Relaxed structures: Ag5NiSn2

A uniaxial stress strained Ag5NiSn2 along [001]. Positive strain is tensile. Indices refer to the conventional cell of the ordered crystal (Pmm2). The atoms and the rest of the lattice relaxed, so that the only stress is the imposed one.

Ag5NiSn2 (Pmm2), relaxed in LAK (VASP):
{"group": "Pmm2", "cell": {"a": 4.816, "b": 5.986, "c": 5.414}, "sites": [["Ag", "1c", 0.5, 0, 0.6732], ["Ag", "2g", 0, 0.2577, 0.8451], ["Ag", "2h", 0.5, 0.2566, 0.1541], ["Ni", "1b", 0, 0.5, 0.3754], ["Sn", "1a", 0, 0, 0.3287], ["Sn", "1d", 0.5, 0.5, 0.6244]]}

Ag5NiSn2 (Pmm2), relaxed in RPBE (SIESTA):
{"group": "Pmm2", "cell": {"a": 4.803, "b": 5.94, "c": 5.367}, "sites": [["Ag", "1c", 0.5, 0, 0.6772], ["Ag", "2g", 0, 0.2584, 0.847], ["Ag", "2h", 0.5, 0.2554, 0.1548], ["Ni", "1b", 0, 0.5, 0.3549], ["Sn", "1a", 0, 0, 0.3371], ["Sn", "1d", 0.5, 0.5, 0.6272]]}

Ag5NiSn2 (Pmm2), +0.8% uniaxial strain along [001], relaxed in LDA (VASP):
{"group": "Pmm2", "cell": {"a": 4.574, "b": 5.666, "c": 5.144}, "sites": [["Ag", "1c", 0.5, 0, 0.6738], ["Ag", "2g", 0, 0.2576, 0.8458], ["Ag", "2h", 0.5, 0.255, 0.1557], ["Ni", "1b", 0, 0.5, 0.358], ["Sn", "1a", 0, 0, 0.3346], ["Sn", "1d", 0.5, 0.5, 0.6306]]}

Ag5NiSn2 (Pmm2), +0.8% uniaxial strain along [001], relaxed in RPBE (SIESTA):
{"group": "Pmm2", "cell": {"a": 4.789, "b": 5.924, "c": 5.41}, "sites": [["Ag", "1c", 0.5, 0, 0.6781], ["Ag", "2g", 0, 0.2583, 0.8474], ["Ag", "2h", 0.5, 0.2555, 0.1543], ["Ni", "1b", 0, 0.5, 0.3561], ["Sn", "1a", 0, 0, 0.3374], ["Sn", "1d", 0.5, 0.5, 0.625]]}

Ag5NiSn2 (Pmm2), +1.6% uniaxial strain along [001], relaxed in LDA (VASP):
{"group": "Pmm2", "cell": {"a": 4.56, "b": 5.653, "c": 5.185}, "sites": [["Ag", "1c", 0.5, 0, 0.6746], ["Ag", "2g", 0, 0.2575, 0.8462], ["Ag", "2h", 0.5, 0.255, 0.1553], ["Ni", "1b", 0, 0.5, 0.3583], ["Sn", "1a", 0, 0, 0.3353], ["Sn", "1d", 0.5, 0.5, 0.6287]]}

Ag5NiSn2 (Pmm2), +1.6% uniaxial strain along [001], relaxed in RPBE (SIESTA):
{"group": "Pmm2", "cell": {"a": 4.775, "b": 5.91, "c": 5.453}, "sites": [["Ag", "1c", 0.5, 0, 0.679], ["Ag", "2g", 0, 0.2579, 0.8474], ["Ag", "2h", 0.5, 0.2555, 0.1539], ["Ni", "1b", 0, 0.5, 0.3573], ["Sn", "1a", 0, 0, 0.338], ["Sn", "1d", 0.5, 0.5, 0.6231]]}

Ag5NiSn2 (Pmm2), +2.4% uniaxial strain along [001], relaxed in LDA (VASP):
{"group": "Pmm2", "cell": {"a": 4.542, "b": 5.644, "c": 5.225}, "sites": [["Ag", "1c", 0.5, 0, 0.6756], ["Ag", "2g", 0, 0.2574, 0.8466], ["Ag", "2h", 0.5, 0.2551, 0.1551], ["Ni", "1b", 0, 0.5, 0.3584], ["Sn", "1a", 0, 0, 0.3359], ["Sn", "1d", 0.5, 0.5, 0.6268]]}

Ag5NiSn2 (Pmm2), +2.4% uniaxial strain along [001], relaxed in LAK (VASP):
{"group": "Pmm2", "cell": {"a": 4.777, "b": 5.949, "c": 5.541}, "sites": [["Ag", "1c", 0.5, 0, 0.6755], ["Ag", "2g", 0, 0.2571, 0.8453], ["Ag", "2h", 0.5, 0.2562, 0.1539], ["Ni", "1b", 0, 0.5, 0.3769], ["Sn", "1a", 0, 0, 0.3296], ["Sn", "1d", 0.5, 0.5, 0.6195]]}

Ag5NiSn2 (Pmm2), +2.4% uniaxial strain along [001], relaxed in RPBE (SIESTA):
{"group": "Pmm2", "cell": {"a": 4.759, "b": 5.9, "c": 5.495}, "sites": [["Ag", "1c", 0.5, 0, 0.6804], ["Ag", "2g", 0, 0.2577, 0.8479], ["Ag", "2h", 0.5, 0.2555, 0.1536], ["Ni", "1b", 0, 0.5, 0.3559], ["Sn", "1a", 0, 0, 0.3394], ["Sn", "1d", 0.5, 0.5, 0.6212]]}

Ag5NiSn2 (Pmm2), +2.4% uniaxial strain along [001], other dimensions held, relaxed in LDA (VASP):
{"group": "Pmm2", "cell": {"a": 4.588, "b": 5.68, "c": 5.225}, "sites": [["Ag", "1c", 0.5, 0, 0.676], ["Ag", "2g", 0, 0.2576, 0.8465], ["Ag", "2h", 0.5, 0.255, 0.1547], ["Ni", "1b", 0, 0.5, 0.3596], ["Sn", "1a", 0, 0, 0.3352], ["Sn", "1d", 0.5, 0.5, 0.6268]]}

Ag5NiSn2 (Pmm2), +2.4% uniaxial strain along [001], other dimensions held, relaxed in RPBE (SIESTA):
{"group": "Pmm2", "cell": {"a": 4.804, "b": 5.939, "c": 5.495}, "sites": [["Ag", "1c", 0.5, 0, 0.6807], ["Ag", "2g", 0, 0.2581, 0.8478], ["Ag", "2h", 0.5, 0.2555, 0.1537], ["Ni", "1b", 0, 0.5, 0.3559], ["Sn", "1a", 0, 0, 0.3393], ["Sn", "1d", 0.5, 0.5, 0.6212]]}
